Orthorhombic In2Ni2Ga2O9 from first principles

The starting structure is that of Bi2Fe2Ga2O9 (Pbam), with Fe replaced by Ni, Ga replaced by In, and Bi replaced by Ga.

VASP relaxed the atoms and the lattice in PBE+U, with PBE PAW potentials (O, Ni_pv, Ga_d, In_d), a 520 eV cutoff, Gaussian smearing of 0.05 eV, U = 6.2 eV on Ni d and 3×3×4 k-points along the computed cell's own vectors. r2SCAN was run once at that geometry, with no U, from the same starting spins. The spins are collinear and spin–orbit coupling is left out, so no moment has an orbital part. An atom's moment is the part within a sphere round it, so the atoms' moments needn't add up to the cell's. In a test, such moments on V to Ni lay typically 0.2 to 0.4 μB from measured ordered moments. In a test, a search of spin orders like the one below ended with antiparallel spins for three in four known antiferromagnets, and with parallel ones for seven in eight ferromagnets.

Computing times, on virtual CPUs of a shared Intel Xeon server
Method | k-points | Work | Runs | Total CPU time
PBE+U (VASP) | 3×3×4 | 1 cell of 30 atoms, relaxed | 19 | 40 h
r2SCAN (VASP) | 3×3×4 | 1 cell of 30 atoms, fixed geometry | 1 | 1.8 h
A total includes any relaxation, mostly from another method's geometry, and further runs for band edges, spin states, other properties or references, whose cells and meshes can differ.

A machine-learned potential finds that the relaxed structure, once disturbed, distorts and gains about 63 meV per atom or more. The atoms moved far, or the cell changed much in shape, as it relaxed. So its bonds may not be those of the starting structure. In a metal, r2SCAN tends to overstate moments. The PBE+U formation energy is against the pure elements, each relaxed by the same method but with no U on Ni. It includes the fitted corrections of Wang et al. (2021) that the Materials Project uses: −0.687 eV for each O and −2.541 eV for each Ni. In a test on known compounds, such values lay typically 0.05 eV per atom from measured enthalpies, and over 0.18 in one case of ten. It doesn't show whether the crystal is stable against other compounds.

The crystal is orthorhombic (Pbam). Its 30-atom cell in fractional coordinates:
a, b, c = 7.516, 8.381, 6.612 Å; α, β, γ = 90°, 90°, 90°
O 0.7083 0.6332 0.2507
O 0.2917 0.3668 0.7493
O 0.2083 0.8668 0.2507
O 0.4199 0.6387 0
O 0.5801 0.3613 0
O 0.2083 0.8668 0.7493
O 0.2917 0.3668 0.2507
O 0 0.5 0.5
O 0.7917 0.1332 0.7493
O 0.9199 0.8613 0
O 0.4171 0.635 0.5
O 0.9171 0.865 0.5
O 0.0801 0.1387 0
O 0.0829 0.135 0.5
O 0.5 0 0.5
O 0.5829 0.365 0.5
O 0.7083 0.6332 0.7493
O 0.7917 0.1332 0.2507
Ni 0.5 0.5 0.7495
Ni 0 0 0.2505
Ni 0 0 0.7495
Ni 0.5 0.5 0.2505
Ga 0.7576 0.2131 0
Ga 0.2424 0.7869 0
Ga 0.2576 0.2869 0
Ga 0.7424 0.7131 0
In 0.6483 0.7939 0.5
In 0.8517 0.2939 0.5
In 0.1483 0.7061 0.5
In 0.3517 0.2061 0.5

Spin moments in μB, in the same order of atoms:
PBE+U: −0.10 −0.10 −0.10 −0.02 −0.02 −0.10 −0.10 −0.37 −0.10 −0.02 −0.05 −0.05 −0.02 −0.05 −0.37 −0.05 −0.10 −0.10 1.51 1.51 1.51 1.51 0.01 0.01 0.01 0.01 0.01 0.01 0.01 0.01
r2SCAN: −0.05 −0.05 −0.05 0.05 0.05 −0.05 −0.05 −0.25 −0.05 0.05 0.08 0.08 0.05 0.08 −0.25 0.08 −0.05 −0.05 1.09 1.09 1.09 1.09 0.01 0.01 0.01 0.01 0.01 0.01 0.01 0.01

Property | Method and value
Net spin moment of the 30-atom cell | PBE+U gives 4.00 μB, r2SCAN gives 4.00 μB
Formation energy | PBE+U gives −1.498 eV/atom
Volume | PBE+U gives 13.88 Å³ per atom

In PBE+U the state given has antiparallel spins that don't cancel, and no gap or one of under 0.1 eV. Its spins started with sizes of 1 μB on Ni. The crystal was first relaxed from a start with parallel spins, and two other patterns of signs were then tried at that geometry. The first state is the one given. The nearest other had antiparallel spins that cancel, and lay 45 meV per atom of Ni above it. An order that wasn't tried may lie lower. The same was done from high starting moments on Ni, which ended 57 meV per atom higher, with up to 2.1 μB on Ni. The relaxation kept the symmetry of the atoms and their starting spins. Any distortions of under 0.02 Å were then averaged out.